Sr2SiF8 (C2/m)

The starting structure is a calculated one from the Alexandria database (agm005869274).

HSE06: hybrid DFT (our DFT code), gave the structure
r2SCAN: meta-GGA DFT (our DFT code), relaxed for itself
SevenNet-l3i5: machine-learned potential, relaxed for itself
r2SCAN+D4: meta-GGA DFT (our DFT code), relaxed for itself

Computing times, on virtual CPUs of a shared AMD EPYC server
Method | k-points | One run
HSE06 (our DFT code) | 4×4×6 | 49 s on 2 CPUs
r2SCAN (our DFT code) | 4×4×6 | 37 s on 1 CPU
r2SCAN+D4 (our DFT code) | 4×4×6 | 22 s on 1 CPU
TM (VASP) | 4×4×6 | not given
r2SCANh (our DFT code) | 3×3×4 | 66 s on 1 CPU
HSE06+BSE (VASP) | 3×3×4 | not given
SevenNet-l3i5 | n/a | under 1 s on 1 CPU
One run is the wall time to compute the 11-atom cell from scratch, at fixed geometry with those k-points, plus any analysis of its bands, orbitals and charges, which differs between methods. Semilocal runs correct the energies, forces and stresses of r2SCANh (our DFT code) for a coarse k-mesh, and a single run's time leaves them out. The time of a method with +BSE in its name includes its semilocal bands and screening, but not the run whose gap it borrows.

Property | Method and value
Band gap (eV) | HSE06 gives 8.90, r2SCAN gives 7.60, r2SCAN+D4 gives 7.63
Formation energy (eV/atom) | HSE06 gives −3.760, r2SCAN gives −3.891, SevenNet-l3i5 gives −3.632, r2SCAN+D4 gives −3.914
Volume per atom (Å³) | HSE06 gives 14.35, r2SCAN gives 14.11, SevenNet-l3i5 gives 14.81, r2SCAN+D4 gives 14.01
Mean static permittivity | r2SCAN+D4 gives 5.9
Harmonic-mean electron mass (m_e) | r2SCAN gives 0.569, r2SCAN+D4 gives 0.569
Mean electronic permittivity | r2SCAN+D4 gives 2.04
Highest TO phonon at Γ (cm⁻¹) | HSE06 gives 816, r2SCAN gives 812, SevenNet-l3i5 gives 791, r2SCAN+D4 gives 814

In HSE06 the gap is direct. Excitons were added by the Bethe-Salpeter equation (HSE06+BSE, in VASP), on PBEsol bands moved rigidly to the gap of HSE06. The equation's k-mesh and limited bands can put its refractive index 5% off, or 10% near the absorption edge. HSE06's gap is often 1 to 3 eV too narrow in a wide-gap crystal, and about 1 eV in a thin film, which puts the excitons too low by as much, and an index up to 15% too high. In HSE06+BSE, the mean refractive index at 589 nm is 1.50.

At 0 K, HSE06 finds no imaginary vibration at the zone centre, though PBEsol in our DFT code finds almost no stiffness against one strain.

The crystal is monoclinic, C2/m (No. 12), with a = 9.712 Å, b = 7.406 Å, c = 4.659 Å, β = 109.6°. Its sites are F 4i (0.107, 0, 0.788), 4i (0.407, 0, 0.197), 8j (0.110, 0.162, 0.230); Si 2a (0, 0, 0); Sr 4i (0.334, 0, 0.648). Sr has 8 F at 2.38 to 2.67 Å; Si has 6 F at 1.65 to 1.72 Å.